Cd3Mg5S6Se2 (P3m1)

Cd3Mg5S6Se2 was modelled from Cd3Zn5S6Se2 (P3m1; itself made from ZnS by substitution) by replacing Zn by Mg.

How was it computed?
Our DFT code relaxed the cell in r2SCAN, with our DFT code's soft PAW datasets, plane waves to 500 eV, Gaussian smearing of 0.02 eV. A copy was also relaxed with the hybrid HSE06 (VASP) and PBEsol (our DFT code).

Computing times, on virtual CPUs of a shared AMD EPYC server
Method | k-points | One run
r2SCAN (our DFT code) | 7×7×1 | 82 s on 1 CPU
PBEsol (our DFT code) | 7×7×1 | 49 s on 1 CPU
r2SCAN+D3(BJ) (GPAW) | 7×7×1 | not given
HSE06 (VASP) | 4×4×1 | not given
One run is the wall time to compute the 16-atom cell from scratch, at fixed geometry with those k-points, plus any analysis of its bands, orbitals and charges, which differs between methods. Semilocal runs correct the energies, forces and stresses of HSE06 (VASP) for a coarse k-mesh, and a single run's time leaves them out.

The formation energy's elemental references include the S8 molecule. The HSE06 k-mesh is coarse, which can put its gap about 0.1 eV off.

Where are the atoms?
The crystal is trigonal, P3m1 (No. 156), with a = 4.111 Å, c = 26.822 Å. Its sites are S 1a (0, 0, 0.5886), 1c (2/3, 1/3, 0.9734), 1c (2/3, 1/3, 0.3424), 1b (1/3, 2/3, 0.8549), 1b (1/3, 2/3, 0.4608), 1a (0, 0, 0.0929); Mg 1b (1/3, 2/3, 0.1209), 1a (0, 0, 0.0015), 1c (2/3, 1/3, 0.8818), 1c (2/3, 1/3, 0.2512), 1b (1/3, 2/3, 0.3695); Se 1b (1/3, 2/3, 0.2169), 1c (2/3, 1/3, 0.7202); Cd 1b (1/3, 2/3, 0.7602), 1a (0, 0, 0.4938), 1c (2/3, 1/3, 0.6214).

What does the calculation predict?
Method | Band gap (eV) | Formation energy (eV/atom) | Volume per atom (Å³) | Bulk modulus (GPa)
r2SCAN | 1.75 | −1.307 | 24.54 | n/a
HSE06 | 2.24 | −1.219 | 24.56 | n/a
PBEsol | 1.21 | −1.086 | 24.20 | 56

In r2SCAN the gap is direct; the valence edge is mainly Se p.

What is known of its stability?
At 0 K, r2SCAN finds no imaginary vibration at the zone centre, though PBEsol finds a vibration that is very soft or unstable.